Relaxed structures: PbRu2O6

Films of PbRu2O6 were cut with (11-20) or (10-11) faces. Each has the bulk's composition, and bare surfaces. Indices refer to the conventional cell of the ordered crystal (P-31m). The in-plane lattice was held at the bulk's, and all atoms relaxed.

The (11-20) surface of PbRu2O6 (P-31m), 10.5 Å film, relaxed in r2SCAN:
36
Lattice="9.1198 0 0 0 4.9935 0 0 0 22.8932" pbc="T T F"
O 2.474 3.425 6.207
O 6.646 3.425 6.207
O 0 1.855 7.194
Ru 1.496 3.004 7.491
Ru 7.623 3.004 7.491
O 0 4.161 7.656
Pb 4.56 0.277 8.172
O 2.38 1.545 8.412
O 6.739 1.545 8.412
O 1.998 3.814 9.121
O 7.122 3.814 9.121
O 4.56 3.296 9.338
Ru 2.993 2.445 10.061
Ru 6.127 2.445 10.061
Pb 0 0.012 10.357
O 4.56 1.093 10.384
O 1.538 1.68 11.081
O 7.582 1.68 11.081
O 3.022 3.313 11.812
O 6.097 3.313 11.812
O 0 3.9 12.51
Pb 4.56 4.981 12.536
Ru 1.567 2.549 12.832
Ru 7.553 2.549 12.832
O 0 1.698 13.555
O 2.562 1.18 13.773
O 6.558 1.18 13.773
O 2.179 3.449 14.481
O 6.94 3.449 14.481
Pb 0 4.717 14.721
O 4.56 0.832 15.237
Ru 3.064 1.989 15.402
Ru 6.056 1.989 15.402
O 4.56 3.139 15.699
O 2.086 1.568 16.687
O 7.034 1.568 16.687

The (11-20) surface of PbRu2O6 (P-31m), 10.5 Å film, relaxed in PBEsol:
36
Lattice="9.0959 0 0 0 4.9705 0 0 0 22.8932" pbc="T T F"
O 2.529 3.462 6.258
O 6.567 3.462 6.258
O 0 1.89 7.175
Ru 1.488 3.028 7.502
Ru 7.608 3.028 7.502
O 0 4.198 7.612
Pb 4.548 0.328 8.168
O 2.406 1.561 8.424
O 6.69 1.561 8.424
O 1.949 3.805 9.152
O 7.147 3.805 9.152
O 4.548 3.322 9.386
Ru 2.986 2.456 10.071
Ru 6.11 2.456 10.071
Pb 0 4.97 10.344
O 4.548 1.148 10.411
O 1.551 1.656 11.076
O 7.545 1.656 11.076
O 2.997 3.314 11.817
O 6.099 3.314 11.817
Pb 4.548 0.001 12.549
O 0 3.823 12.482
Ru 1.562 2.514 12.823
Ru 7.534 2.514 12.823
O 0 1.648 13.507
O 2.599 1.165 13.741
O 6.497 1.165 13.741
O 2.142 3.409 14.469
O 6.954 3.409 14.469
Pb 0 4.642 14.725
O 4.548 0.773 15.281
Ru 3.06 1.943 15.392
Ru 6.036 1.943 15.392
O 4.548 3.08 15.718
O 2.019 1.509 16.635
O 7.077 1.509 16.635

The (11-20) surface of PbRu2O6 (P-31m), 10.5 Å film, relaxed in r2SCAN+rVV10:
36
Lattice="9.1087 0 0 0 4.9011 0 0 0 22.8932" pbc="T T F"
O 2.489 3.464 6.243
O 6.619 3.464 6.243
O 0 1.869 7.146
Ru 1.498 3.001 7.504
Ru 7.611 3.001 7.504
O 0 4.148 7.715
Pb 4.554 0.277 8.12
O 2.347 1.518 8.394
O 6.762 1.518 8.394
O 2.008 3.774 9.149
O 7.101 3.774 9.149
O 4.554 3.216 9.27
Ru 2.994 2.386 10.059
Ru 6.115 2.386 10.059
O 4.554 1.029 10.354
Pb 0 4.889 10.378
O 1.52 1.666 11.08
O 7.589 1.666 11.08
O 3.034 3.235 11.813
O 6.074 3.235 11.813
Pb 4.554 0.012 12.516
O 0 3.872 12.54
Ru 1.561 2.515 12.834
Ru 7.548 2.515 12.834
O 0 1.685 13.623
O 2.546 1.127 13.744
O 6.562 1.127 13.744
O 2.207 3.383 14.499
O 6.901 3.383 14.499
Pb 0 4.624 14.774
O 4.554 0.753 15.178
Ru 3.056 1.9 15.389
Ru 6.052 1.9 15.389
O 4.554 3.033 15.747
O 2.065 1.437 16.65
O 7.044 1.437 16.65

The (10-11) surface of PbRu2O6 (P-31m), 13.4 Å film, relaxed in r2SCAN:
36
Lattice="7.2566 0.003 0 -1.9123 4.9058 0 0 0 25.2258" pbc="T T F"
O 4.335 1.917 5.915
O -1.059 3.928 6.64
O 0.12 1.67 6.933
Ru 5.578 2.13 7.025
Pb 1.811 3.599 7.725
O 5.565 0.336 7.895
Ru -1.755 4.904 8.037
O 2.173 0.145 8.535
O 5.219 2.981 8.64
O 0.255 0.739 9.787
O 2.309 2.704 9.791
Ru 2.065 0.825 10.344
O 3.982 0.531 10.674
Pb 5.664 2.193 10.987
O 0.215 4.054 11.214
Ru 2.085 3.676 11.51
O 3.986 3.761 11.876
O 1.799 1.853 11.971
O 6.26 1.288 13.255
O 2.161 4.286 13.349
Ru 4.062 4.371 13.715
O -1.325 3.99 14.012
Pb 2.394 0.949 14.239
O 4.077 2.611 14.552
Ru 5.994 2.317 14.882
O 5.75 0.438 15.435
O 0.547 2.399 15.439
O 2.84 0.16 16.586
O 5.886 2.996 16.691
Ru 0.645 3.14 17.189
O 2.493 2.806 17.331
Pb 4.336 4.448 17.5
Ru 2.481 1.012 18.2
O 0.683 1.469 18.293
O -0.051 4.116 18.586
O 3.723 1.224 19.311

The (10-11) surface of PbRu2O6 (P-31m), 13.4 Å film, relaxed in PBEsol:
36
Lattice="7.2308 0.0003 0 -1.9072 4.8929 0 0 0 25.2258" pbc="T T F"
O 4.273 1.934 5.999
O -1.005 3.878 6.663
O 0.124 1.61 6.909
Ru 5.573 2.108 7.065
Pb 1.792 3.581 7.716
O 5.555 0.29 7.873
Ru -1.728 4.871 8.047
O 2.155 0.148 8.544
O 5.263 2.972 8.681
O 0.253 0.764 9.785
O 2.313 2.713 9.797
Ru 2.065 0.847 10.345
O 3.965 0.538 10.67
Pb 5.692 2.189 11.022
O 0.209 4.049 11.209
Ru 2.076 3.684 11.503
O 3.973 3.734 11.897
O 1.78 1.854 11.974
O 6.25 1.276 13.252
O 2.149 4.289 13.329
Ru 4.045 4.339 13.723
O -1.318 3.973 14.017
Pb 2.337 0.941 14.203
O 4.064 2.592 14.556
Ru 5.964 2.282 14.881
O 5.716 0.416 15.429
O 0.545 2.365 15.44
O 2.766 0.158 16.544
O 5.874 2.982 16.682
Ru 0.619 3.151 17.179
O 2.475 2.839 17.353
Pb 4.33 4.442 17.509
Ru 2.456 1.022 18.161
O 0.674 1.519 18.317
O -0.104 4.145 18.563
O 3.756 1.196 19.227

The (10-11) surface of PbRu2O6 (P-31m), 13.4 Å film, relaxed in r2SCAN+rVV10:
36
Lattice="7.1885 -0.0201 0 -1.9099 4.8998 0 0 0 25.2258" pbc="T T F"
O 4.11 1.856 6.069
O -1.143 3.873 6.682
O 0.015 1.613 6.944
Ru 5.417 2.065 7.109
Pb 1.705 3.553 7.717
O 5.424 0.266 7.969
Ru -1.821 4.865 8.077
O 2.099 0.132 8.544
O 5.132 2.933 8.728
O 0.198 0.744 9.815
O 2.247 2.704 9.788
Ru 2.015 0.833 10.346
O 3.924 0.531 10.677
Pb 5.632 2.174 11.035
O 0.163 4.057 11.232
Ru 2.039 3.68 11.508
O 3.942 3.748 11.877
O 1.743 1.856 11.97
O 6.231 1.252 13.256
O 2.122 4.26 13.349
Ru 4.024 4.328 13.718
O -1.288 3.971 13.994
Pb 2.341 0.934 14.191
O 4.049 2.577 14.549
Ru 5.958 2.275 14.879
O 5.727 0.404 15.438
O 0.586 2.384 15.411
O 2.841 0.175 16.498
O 5.875 2.976 16.682
Ru 0.696 3.163 17.149
O 2.549 2.842 17.257
Pb 4.358 4.455 17.509
Ru 2.557 1.043 18.116
O 0.77 1.515 18.282
O 0.018 4.155 18.544
O 3.863 1.252 19.157
